Relaxed structures: C4H12Br4CuN2

Hydrostatic pressure was applied to C4H12Br4CuN2. The atoms and the lattice relaxed at each pressure.

C4H12Br4CuN2 (C2/c), spin-polarized, relaxed in HSE06+D3 (VASP):
{"group": "C2/c", "cell": {"a": 11.143, "b": 6.846, "c": 15.793, "beta": 108.21}, "sites": [["Br", "8f", 0.0278, 0.1604, 0.8698], ["Br", "8f", 0.1149, 0.374, 0.1945], ["C", "8f", 0.1855, 0.4274, 0.508], ["C", "8f", 0.2455, 0.0942, 0.5597], ["Cu", "4e", 0, 0.3897, 0.75], ["H", "8f", 0.0865, 0.385, 0.4806], ["H", "8f", 0.1475, 0.0467, 0.5332], ["H", "8f", 0.1673, 0.1485, 0.379], ["H", "8f", 0.1899, 0.4222, 0.0306], ["H", "8f", 0.1911, 0.3149, 0.63], ["H", "8f", 0.2087, 0.4923, 0.3814], ["N", "8f", 0.2435, 0.3012, 0.5868]]}

C4H12Br4CuN2 (C2/c), spin-polarized, relaxed in rVV10 (our DFT code):
{"group": "C2/c", "cell": {"a": 10.993, "b": 6.789, "c": 15.831, "beta": 108.78}, "sites": [["Br", "8f", 0.0261, 0.16, 0.8701], ["Br", "8f", 0.119, 0.3588, 0.195], ["C", "8f", 0.1816, 0.4288, 0.5078], ["C", "8f", 0.2489, 0.0896, 0.5604], ["Cu", "4e", 0, 0.3975, 0.75], ["H", "8f", 0.081, 0.3811, 0.4804], ["H", "8f", 0.1489, 0.039, 0.534], ["H", "8f", 0.164, 0.1448, 0.378], ["H", "8f", 0.1842, 0.4189, 0.0308], ["H", "8f", 0.1919, 0.3116, 0.6318], ["H", "8f", 0.202, 0.4965, 0.3799], ["N", "8f", 0.2445, 0.3009, 0.5878]]}

C4H12Br4CuN2 (C2/c), spin-polarized, relaxed in r2SCAN+D3(BJ) (our DFT code):
{"group": "C2/c", "cell": {"a": 10.849, "b": 6.859, "c": 15.751, "beta": 109.05}, "sites": [["Br", "8f", 0.027, 0.168, 0.8693], ["Br", "8f", 0.1181, 0.3659, 0.1953], ["C", "8f", 0.1846, 0.4277, 0.5093], ["C", "8f", 0.2468, 0.0925, 0.5594], ["Cu", "4e", 0, 0.3979, 0.75], ["H", "8f", 0.0825, 0.3844, 0.4821], ["H", "8f", 0.145, 0.0478, 0.5326], ["H", "8f", 0.1598, 0.152, 0.3778], ["H", "8f", 0.1903, 0.4229, 0.0329], ["H", "8f", 0.1955, 0.3114, 0.6325], ["H", "8f", 0.2051, 0.4954, 0.3817], ["N", "8f", 0.2471, 0.2995, 0.5882]]}

C4H12Br4CuN2 (C2/c), spin-polarized, relaxed in r2SCAN+D4 (our DFT code):
{"group": "C2/c", "cell": {"a": 10.905, "b": 6.875, "c": 15.762, "beta": 108.86}, "sites": [["Br", "8f", 0.0277, 0.1686, 0.8694], ["Br", "8f", 0.1177, 0.3666, 0.1953], ["C", "8f", 0.1847, 0.4275, 0.5087], ["C", "8f", 0.2462, 0.0934, 0.5595], ["Cu", "4e", 0, 0.3979, 0.75], ["H", "8f", 0.0832, 0.3844, 0.4815], ["H", "8f", 0.1451, 0.0486, 0.5326], ["H", "8f", 0.1616, 0.1512, 0.378], ["H", "8f", 0.1901, 0.4232, 0.0321], ["H", "8f", 0.194, 0.3126, 0.6318], ["H", "8f", 0.2065, 0.4939, 0.3815], ["N", "8f", 0.2461, 0.3002, 0.5878]]}

C4H12Br4CuN2 (C2/c), spin-polarized, relaxed in LDA (CP2K):
{"group": "C2/c", "cell": {"a": 10.613, "b": 6.677, "c": 15.458, "beta": 109.67}, "sites": [["Br", "8f", 0.0241, 0.1606, 0.8702], ["Br", "8f", 0.1185, 0.3618, 0.194], ["C", "8f", 0.1821, 0.4295, 0.5085], ["C", "8f", 0.2495, 0.4084, 0.4382], ["Cu", "4e", 0, 0.3964, 0.75], ["H", "8f", 0.0763, 0.3835, 0.4807], ["H", "8f", 0.1458, 0.0404, 0.5355], ["H", "8f", 0.1548, 0.1418, 0.3757], ["H", "8f", 0.1861, 0.4143, 0.0315], ["H", "8f", 0.1957, 0.3159, 0.6358], ["H", "8f", 0.197, 0.4977, 0.3767], ["N", "8f", 0.2485, 0.3026, 0.5894]]}

C4H12Br4CuN2 (C2/c), at 3 GPa, spin-polarized, relaxed in HSE06+D3 (VASP):
{"group": "C2/c", "cell": {"a": 10.416, "b": 6.536, "c": 15.398, "beta": 109.63}, "sites": [["Br", "8f", 0.024, 0.1736, 0.8673], ["Br", "8f", 0.119, 0.3358, 0.1916], ["C", "8f", 0.1868, 0.4391, 0.5093], ["C", "8f", 0.2396, 0.0872, 0.5586], ["Cu", "4e", 0, 0.4194, 0.75], ["H", "8f", 0.0792, 0.4, 0.4789], ["H", "8f", 0.1322, 0.0479, 0.5284], ["H", "8f", 0.1554, 0.1537, 0.3742], ["H", "8f", 0.1915, 0.3176, 0.6334], ["H", "8f", 0.1956, 0.4047, 0.0342], ["H", "8f", 0.2166, 0.49, 0.8816], ["N", "8f", 0.2462, 0.3021, 0.5892]]}

C4H12Br4CuN2 (C2/c), at 3 GPa, spin-polarized, relaxed in rVV10 (our DFT code):
{"group": "C2/c", "cell": {"a": 10.298, "b": 6.611, "c": 15.324, "beta": 108.64}, "sites": [["Br", "8f", 0.0932, 0.0733, 0.3672], ["Br", "8f", 0.1821, 0.4211, 0.8083], ["C", "8f", 0.0688, 0.3365, 0.5588], ["C", "8f", 0.0734, 0.3101, 0.0091], ["Cu", "4e", 0, 0.1763, 0.75], ["H", "8f", 0.0262, 0.4048, 0.1264], ["H", "8f", 0.0843, 0.2401, 0.6192], ["H", "8f", 0.0893, 0.155, 0.0345], ["H", "8f", 0.1482, 0.2993, 0.5279], ["H", "8f", 0.1527, 0.3501, 0.9784], ["H", "8f", 0.1909, 0.4323, 0.1349], ["N", "8f", 0.0914, 0.4479, 0.0898]]}

C4H12Br4CuN2 (C2/c), at 3 GPa, spin-polarized, relaxed in r2SCAN+D3(BJ) (our DFT code):
{"group": "C2/c", "cell": {"a": 10.248, "b": 6.541, "c": 15.273, "beta": 108.89}, "sites": [["Br", "8f", 0.0936, 0.0723, 0.3666], ["Br", "8f", 0.1797, 0.4188, 0.8076], ["C", "8f", 0.0683, 0.3367, 0.559], ["C", "8f", 0.0735, 0.3101, 0.0095], ["Cu", "4e", 0, 0.1747, 0.75], ["H", "8f", 0.0245, 0.4045, 0.1254], ["H", "8f", 0.0835, 0.2395, 0.6191], ["H", "8f", 0.0893, 0.1543, 0.0346], ["H", "8f", 0.1478, 0.2998, 0.5285], ["H", "8f", 0.1532, 0.351, 0.9798], ["H", "8f", 0.189, 0.4313, 0.1356], ["N", "8f", 0.0904, 0.4475, 0.0899]]}

C4H12Br4CuN2 (C2/c), at 3 GPa, spin-polarized, relaxed in r2SCAN+D4 (our DFT code):
{"group": "C2/c", "cell": {"a": 10.277, "b": 6.55, "c": 15.311, "beta": 108.96}, "sites": [["Br", "8f", 0.0936, 0.0722, 0.3665], ["Br", "8f", 0.1793, 0.4184, 0.8076], ["C", "8f", 0.0684, 0.3369, 0.5588], ["C", "8f", 0.0731, 0.3101, 0.0096], ["Cu", "4e", 0, 0.1743, 0.75], ["H", "8f", 0.0249, 0.4049, 0.1253], ["H", "8f", 0.0836, 0.24, 0.6188], ["H", "8f", 0.0886, 0.1545, 0.0346], ["H", "8f", 0.1477, 0.3001, 0.5285], ["H", "8f", 0.1527, 0.3503, 0.9798], ["H", "8f", 0.1889, 0.4314, 0.1352], ["N", "8f", 0.0904, 0.4475, 0.0898]]}

C4H12Br4CuN2 (C2/c), at 3 GPa, spin-polarized, relaxed in LDA (CP2K):
{"group": "C2/c", "cell": {"a": 10.008, "b": 6.489, "c": 14.87, "beta": 107.74}, "sites": [["Br", "8f", 0.096, 0.0742, 0.3669], ["Br", "8f", 0.1826, 0.4184, 0.8084], ["C", "8f", 0.0672, 0.3375, 0.5601], ["C", "8f", 0.0742, 0.3101, 0.0097], ["Cu", "4e", 0, 0.175, 0.75], ["H", "8f", 0.0202, 0.4015, 0.1285], ["H", "8f", 0.0803, 0.2383, 0.6223], ["H", "8f", 0.0894, 0.1508, 0.0352], ["H", "8f", 0.1513, 0.2971, 0.5298], ["H", "8f", 0.1578, 0.3496, 0.9787], ["H", "8f", 0.1909, 0.4308, 0.1384], ["N", "8f", 0.0892, 0.4469, 0.0911]]}

C4H12Br4CuN2 (C2/c), at 6 GPa, spin-polarized, relaxed in HSE06+D3 (VASP):
{"group": "C2/c", "cell": {"a": 9.966, "b": 6.395, "c": 14.929, "beta": 107.87}, "sites": [["Br", "8f", 0.0937, 0.0716, 0.3655], ["Br", "8f", 0.183, 0.4281, 0.8092], ["C", "8f", 0.0716, 0.335, 0.5581], ["C", "8f", 0.073, 0.3056, 0.0095], ["Cu", "4e", 0, 0.1818, 0.75], ["H", "8f", 0.0231, 0.406, 0.1273], ["H", "8f", 0.0882, 0.1465, 0.0351], ["H", "8f", 0.0899, 0.2324, 0.6184], ["H", "8f", 0.1523, 0.3013, 0.525], ["H", "8f", 0.154, 0.3448, 0.9774], ["H", "8f", 0.1915, 0.4288, 0.1361], ["N", "8f", 0.0912, 0.4466, 0.0903]]}

C4H12Br4CuN2 (C2/c), at 6 GPa, spin-polarized, relaxed in rVV10 (our DFT code):
{"group": "C2/c", "cell": {"a": 9.964, "b": 6.453, "c": 14.938, "beta": 107.36}, "sites": [["Br", "8f", 0.0941, 0.0713, 0.3655], ["Br", "8f", 0.1868, 0.433, 0.8091], ["C", "8f", 0.0709, 0.3339, 0.5589], ["C", "8f", 0.0738, 0.3048, 0.009], ["Cu", "4e", 0, 0.1864, 0.75], ["H", "8f", 0.0198, 0.405, 0.1274], ["H", "8f", 0.0883, 0.2336, 0.6201], ["H", "8f", 0.0894, 0.1462, 0.0348], ["H", "8f", 0.153, 0.2999, 0.526], ["H", "8f", 0.1561, 0.346, 0.9772], ["H", "8f", 0.1904, 0.4278, 0.1375], ["N", "8f", 0.0901, 0.446, 0.0908]]}

C4H12Br4CuN2 (C2/c), at 6 GPa, spin-polarized, relaxed in r2SCAN+D3(BJ) (our DFT code):
{"group": "C2/c", "cell": {"a": 9.9, "b": 6.409, "c": 14.853, "beta": 107.56}, "sites": [["Br", "8f", 0.0931, 0.0681, 0.3653], ["Br", "8f", 0.1847, 0.4309, 0.8087], ["C", "8f", 0.0718, 0.3351, 0.5589], ["C", "8f", 0.0731, 0.3048, 0.0091], ["Cu", "4e", 0, 0.1862, 0.75], ["H", "8f", 0.0196, 0.4056, 0.1269], ["H", "8f", 0.0879, 0.1461, 0.0347], ["H", "8f", 0.0902, 0.2344, 0.62], ["H", "8f", 0.1536, 0.3026, 0.5257], ["H", "8f", 0.1553, 0.3452, 0.9774], ["H", "8f", 0.1899, 0.4263, 0.1374], ["N", "8f", 0.09, 0.4454, 0.0907]]}

C4H12Br4CuN2 (C2/c), at 6 GPa, spin-polarized, relaxed in r2SCAN+D4 (our DFT code):
{"group": "C2/c", "cell": {"a": 9.914, "b": 6.417, "c": 14.889, "beta": 107.58}, "sites": [["Br", "8f", 0.0931, 0.0685, 0.3652], ["Br", "8f", 0.1845, 0.4299, 0.8085], ["C", "8f", 0.0715, 0.3352, 0.5588], ["C", "8f", 0.0732, 0.3052, 0.0091], ["Cu", "4e", 0, 0.1853, 0.75], ["H", "8f", 0.0198, 0.4056, 0.1268], ["H", "8f", 0.0882, 0.1466, 0.0346], ["H", "8f", 0.0895, 0.2346, 0.6198], ["H", "8f", 0.1532, 0.3022, 0.5259], ["H", "8f", 0.1554, 0.3456, 0.9776], ["H", "8f", 0.1899, 0.4269, 0.1371], ["N", "8f", 0.0899, 0.4456, 0.0906]]}

C4H12Br4CuN2 (C2/c), at 6 GPa, spin-polarized, relaxed in LDA (CP2K):
{"group": "C2/c", "cell": {"a": 9.743, "b": 6.327, "c": 14.515, "beta": 106.58}, "sites": [["Br", "8f", 0.0971, 0.073, 0.3649], ["Br", "8f", 0.1872, 0.4307, 0.8093], ["C", "8f", 0.0697, 0.3348, 0.5602], ["C", "8f", 0.074, 0.3042, 0.0093], ["Cu", "4e", 0, 0.1858, 0.75], ["H", "8f", 0.0152, 0.4015, 0.1297], ["H", "8f", 0.0856, 0.2316, 0.6234], ["H", "8f", 0.0886, 0.1412, 0.0353], ["H", "8f", 0.1555, 0.2974, 0.5274], ["H", "8f", 0.1596, 0.3442, 0.9767], ["H", "8f", 0.1908, 0.4259, 0.1403], ["N", "8f", 0.0884, 0.4448, 0.0918]]}

C4H12Br4CuN2 (C2/c), at 9 GPa, spin-polarized, relaxed in HSE06+D3 (VASP):
{"group": "C2/c", "cell": {"a": 9.649, "b": 6.306, "c": 14.628, "beta": 106.48}, "sites": [["Br", "8f", 0.0931, 0.0701, 0.3644], ["Br", "8f", 0.187, 0.4343, 0.8085], ["C", "8f", 0.0736, 0.3027, 0.009], ["C", "8f", 0.0736, 0.3341, 0.5579], ["Cu", "4e", 0, 0.187, 0.75], ["H", "8f", 0.0175, 0.4068, 0.1277], ["H", "8f", 0.0889, 0.1414, 0.0346], ["H", "8f", 0.0941, 0.2289, 0.6188], ["H", "8f", 0.1566, 0.3036, 0.5227], ["H", "8f", 0.1572, 0.3434, 0.9755], ["H", "8f", 0.1915, 0.4251, 0.1375], ["N", "8f", 0.0903, 0.4453, 0.0907]]}

C4H12Br4CuN2 (C2/c), at 9 GPa, spin-polarized, relaxed in r2SCAN+D3(BJ) (our DFT code):
{"group": "C2/c", "cell": {"a": 9.62, "b": 6.323, "c": 14.583, "beta": 106.47}, "sites": [["Br", "8f", 0.0925, 0.0677, 0.3646], ["Br", "8f", 0.1883, 0.4351, 0.808], ["C", "8f", 0.0736, 0.3339, 0.5586], ["C", "8f", 0.074, 0.3024, 0.0087], ["Cu", "4e", 0, 0.1898, 0.75], ["H", "8f", 0.0152, 0.4065, 0.1274], ["H", "8f", 0.0895, 0.1417, 0.0344], ["H", "8f", 0.0941, 0.2307, 0.6203], ["H", "8f", 0.1569, 0.3041, 0.5233], ["H", "8f", 0.1583, 0.3447, 0.9759], ["H", "8f", 0.1905, 0.4238, 0.1388], ["N", "8f", 0.0895, 0.4446, 0.0911]]}

C4H12Br4CuN2 (C2/c), at 9 GPa, spin-polarized, relaxed in rVV10 (VASP):
{"group": "C2/c", "cell": {"a": 9.697, "b": 6.366, "c": 14.634, "beta": 106.15}, "sites": [["Br", "8f", 0.0937, 0.0698, 0.3647], ["Br", "8f", 0.1907, 0.4381, 0.809], ["C", "8f", 0.0733, 0.3329, 0.5585], ["C", "8f", 0.074, 0.3018, 0.0085], ["Cu", "4e", 0, 0.1919, 0.75], ["H", "8f", 0.0155, 0.4066, 0.1282], ["H", "8f", 0.0897, 0.1414, 0.0345], ["H", "8f", 0.0933, 0.2298, 0.6203], ["H", "8f", 0.1568, 0.3026, 0.5231], ["H", "8f", 0.1581, 0.3438, 0.9752], ["H", "8f", 0.1905, 0.4244, 0.1387], ["N", "8f", 0.0896, 0.445, 0.0913]]}

C4H12Br4CuN2 (C2/c), at 9 GPa, spin-polarized, relaxed in r2SCAN+D4 (our DFT code):
{"group": "C2/c", "cell": {"a": 9.653, "b": 6.321, "c": 14.598, "beta": 106.48}, "sites": [["Br", "8f", 0.093, 0.0681, 0.3644], ["Br", "8f", 0.188, 0.435, 0.8083], ["C", "8f", 0.0734, 0.3336, 0.5586], ["C", "8f", 0.0738, 0.3022, 0.0087], ["Cu", "4e", 0, 0.1898, 0.75], ["H", "8f", 0.0158, 0.4064, 0.1276], ["H", "8f", 0.0891, 0.1414, 0.0345], ["H", "8f", 0.0936, 0.2304, 0.6201], ["H", "8f", 0.1565, 0.3036, 0.5233], ["H", "8f", 0.1578, 0.3441, 0.9758], ["H", "8f", 0.1904, 0.4242, 0.1384], ["N", "8f", 0.0896, 0.4447, 0.0911]]}

C4H12Br4CuN2 (C2/c), at 9 GPa, spin-polarized, relaxed in LDA (CP2K):
{"group": "C2/c", "cell": {"a": 9.465, "b": 6.253, "c": 14.282, "beta": 105.45}, "sites": [["Br", "8f", 0.0956, 0.0715, 0.3641], ["Br", "8f", 0.1912, 0.4358, 0.8086], ["C", "8f", 0.0722, 0.3338, 0.5596], ["C", "8f", 0.0744, 0.3017, 0.0088], ["Cu", "4e", 0, 0.1905, 0.75], ["H", "8f", 0.0106, 0.4037, 0.13], ["H", "8f", 0.0895, 0.137, 0.0349], ["H", "8f", 0.0908, 0.2279, 0.6231], ["H", "8f", 0.1597, 0.3002, 0.5243], ["H", "8f", 0.162, 0.3432, 0.9747], ["H", "8f", 0.1915, 0.4225, 0.1413], ["N", "8f", 0.0882, 0.444, 0.092]]}

C4H12Br4CuN2 (C2/c), at 12 GPa, spin-polarized, relaxed in HSE06+D3 (VASP):
{"group": "C2/c", "cell": {"a": 9.502, "b": 6.207, "c": 14.332, "beta": 105.89}, "sites": [["Br", "8f", 0.0945, 0.0689, 0.3636], ["Br", "8f", 0.1902, 0.4401, 0.8099], ["C", "8f", 0.0735, 0.2991, 0.0088], ["C", "8f", 0.0749, 0.3327, 0.5586], ["Cu", "4e", 0, 0.1941, 0.75], ["H", "8f", 0.0133, 0.4061, 0.1287], ["H", "8f", 0.0884, 0.1354, 0.0346], ["H", "8f", 0.0969, 0.2259, 0.6205], ["H", "8f", 0.1584, 0.3408, 0.9744], ["H", "8f", 0.1589, 0.304, 0.5217], ["H", "8f", 0.1904, 0.4212, 0.1399], ["N", "8f", 0.0892, 0.4435, 0.0918]]}

C4H12Br4CuN2 (C2/c), at 12 GPa, spin-polarized, relaxed in rVV10 (our DFT code):
{"group": "C2/c", "cell": {"a": 9.566, "b": 6.262, "c": 14.43, "beta": 105.9}, "sites": [["Br", "8f", 0.0938, 0.0703, 0.3638], ["Br", "8f", 0.1929, 0.4428, 0.8096], ["C", "8f", 0.074, 0.3309, 0.5592], ["C", "8f", 0.0748, 0.2994, 0.0079], ["Cu", "4e", 0, 0.197, 0.75], ["H", "8f", 0.0149, 0.4038, 0.1292], ["H", "8f", 0.0915, 0.1363, 0.0338], ["H", "8f", 0.0943, 0.2272, 0.6221], ["H", "8f", 0.1583, 0.2989, 0.523], ["H", "8f", 0.1594, 0.3439, 0.9737], ["H", "8f", 0.1922, 0.4225, 0.1397], ["N", "8f", 0.0902, 0.4437, 0.0917]]}

C4H12Br4CuN2 (C2/c), at 12 GPa, spin-polarized, relaxed in r2SCAN+D3(BJ) (our DFT code):
{"group": "C2/c", "cell": {"a": 9.487, "b": 6.222, "c": 14.322, "beta": 105.96}, "sites": [["Br", "8f", 0.0936, 0.0671, 0.3639], ["Br", "8f", 0.1909, 0.4408, 0.8092], ["C", "8f", 0.0741, 0.299, 0.0083], ["C", "8f", 0.0747, 0.3323, 0.5591], ["Cu", "4e", 0, 0.1957, 0.75], ["H", "8f", 0.0131, 0.4051, 0.1287], ["H", "8f", 0.0894, 0.1359, 0.0343], ["H", "8f", 0.0965, 0.2275, 0.6217], ["H", "8f", 0.159, 0.3032, 0.5226], ["H", "8f", 0.1594, 0.3422, 0.9746], ["H", "8f", 0.1906, 0.4208, 0.1402], ["N", "8f", 0.0892, 0.443, 0.0919]]}

C4H12Br4CuN2 (C2/c), at 12 GPa, spin-polarized, relaxed in r2SCAN+D4 (our DFT code):
{"group": "C2/c", "cell": {"a": 9.495, "b": 6.227, "c": 14.352, "beta": 105.89}, "sites": [["Br", "8f", 0.0937, 0.0674, 0.3636], ["Br", "8f", 0.1907, 0.4404, 0.8091], ["C", "8f", 0.0738, 0.299, 0.0084], ["C", "8f", 0.0749, 0.3324, 0.5588], ["Cu", "4e", 0, 0.1951, 0.75], ["H", "8f", 0.0132, 0.4059, 0.1285], ["H", "8f", 0.089, 0.136, 0.0343], ["H", "8f", 0.0969, 0.2272, 0.6211], ["H", "8f", 0.1591, 0.304, 0.5221], ["H", "8f", 0.1591, 0.3416, 0.9746], ["H", "8f", 0.1905, 0.421, 0.1398], ["N", "8f", 0.0893, 0.4433, 0.0916]]}

C4H12Br4CuN2 (C2/c), at 12 GPa, spin-polarized, relaxed in LDA (CP2K):
{"group": "C2/c", "cell": {"a": 9.374, "b": 6.154, "c": 14.038, "beta": 105.17}, "sites": [["Br", "8f", 0.097, 0.0703, 0.363], ["Br", "8f", 0.1944, 0.4414, 0.81], ["C", "8f", 0.0738, 0.2979, 0.0084], ["C", "8f", 0.0739, 0.3326, 0.5601], ["Cu", "4e", 0, 0.1983, 0.75], ["H", "8f", 0.0094, 0.4023, 0.1315], ["H", "8f", 0.0886, 0.1306, 0.0346], ["H", "8f", 0.095, 0.2252, 0.6247], ["H", "8f", 0.1614, 0.3006, 0.5232], ["H", "8f", 0.1618, 0.3395, 0.9733], ["H", "8f", 0.1918, 0.4187, 0.1428], ["N", "8f", 0.0881, 0.4421, 0.0928]]}
